Relaxed structures: HfTiIr4Zn2

In HfTiIr4Zn2, a fraction x of the Ti atoms was replaced by Zr. Every composition used one cell of 16 atoms with 2 of these sites, and the atoms and the lattice relaxed.

Hf2ZrTiIr8Zn4 (Imm2), relaxed in PBEsol (GPAW):
{"group": "Imm2", "cell": {"a": 6.019, "b": 6.051, "c": 13.136}, "sites": [["Hf", "2a", 0, 0, 0.2491], ["Hf", "2b", 0, 0.5, 0.003], ["Ir", "8e", 0.2347, 0.2533, 0.623], ["Ir", "8e", 0.2421, 0.246, 0.8769], ["Ti", "2b", 0, 0.5, 0.7555], ["Zn", "2a", 0, 0, 0.0084], ["Zn", "2a", 0, 0, 0.4918], ["Zn", "2a", 0, 0, 0.7497], ["Zn", "2b", 0, 0.5, 0.4947], ["Zr", "2b", 0, 0.5, 0.2479]]}

HfZrIr4Zn2 (I-4m2), relaxed in PBEsol (GPAW):
{"group": "I-4m2", "cell": {"a": 6.045, "c": 13.376}, "sites": [["Hf", "2b", 0, 0, 0.5], ["Hf", "2d", 0, 0.5, 0.75], ["Ir", "16j", 0.2397, 0.2477, 0.1297], ["Zn", "2a", 0, 0, 0], ["Zn", "2c", 0, 0.5, 0.25], ["Zn", "4e", 0, 0, 0.2591], ["Zr", "4f", 0, 0.5, 0.5038]]}
